Computed properties of HfNb2B4 (Immm)

The starting structure is a calculated one, made by putting other elements into a structure from the Materials Project or the Crystallography Open Database and relaxing it with the learned potential PET-OMat.

Our DFT code relaxed the cell in r2SCAN, with our DFT code's soft PAW datasets, plane waves to 500 eV, Gaussian smearing of 0.1 eV. A copy was also relaxed with PBEsol (our DFT code) and the machine-learned potential PET-OMAD-S.

Computing times, on virtual CPUs of a shared AMD EPYC server
Method | k-points | One run
r2SCAN (our DFT code) | 13×13×13 | 97 s on 1 CPU
r2SCAN (GPAW) | 13×13×13 | not given
PBEsol (our DFT code) | 13×13×13 | 71 s on 1 CPU
rMS-RPBEl (VASP) | 13×13×13 | not given
r2SCAN+SOC (our DFT code) | 13×13×13 | 1.8 min on 2 CPUs
HSEsol (our DFT code) | 12×12×12 | 30 s on 16 CPUs
HSE06 (our DFT code) | 12×12×12 | 33 s on 16 CPUs
PET-OMAD-S | n/a | under 1 s on 1 CPU
One run is the wall time to compute the 7-atom cell from scratch, at fixed geometry with those k-points, plus any analysis of its bands, orbitals and charges, which differs between methods.

The density of states is a broadened average over interpolated bands, and can be 20% or more from the value at the Fermi level itself.

The crystal is orthorhombic (Immm). Its primitive cell in JSON:
{"lattice_angstrom": [[-3.1616, 0.0, 0.0], [0.0, 3.358, 0.0], [1.5808, -1.679, -7.0881]], "species": ["B", "B", "B", "B", "Nb", "Nb", "Hf"], "fractional": [[0.5648, 0.5648, 0.1296], [0.4352, 0.4352, 0.8704], [0.1329, 0.6329, 0.2658], [0.8671, 0.3671, 0.7342], [0.3141, 0.8141, 0.6282], [0.6859, 0.1859, 0.3718], [0.0, 0.0, 0.0]]}

Property | r2SCAN | PBEsol | PET-OMAD-S
Formation energy (eV/atom) | −0.934 | −0.937 | −0.929
Volume per atom (Å³) | 10.75 | 10.58 | 10.58
Bulk modulus (GPa) | n/a | 272 | 233
Density of states at E_F (states/eV per atom) | 0.15 | 0.15 | n/a
Shear modulus (GPa) | n/a | 227 | 182
Debye temperature from elasticity (K) | n/a | 744 | 668
Highest phonon at Γ (cm⁻¹) | n/a | 712 | 677

It has no band gap in r2SCAN, and the states at the Fermi level are mainly Nb d. It has none in HSEsol or HSE06 either.

At 0 K, PBEsol finds no imaginary vibration at the zone centre.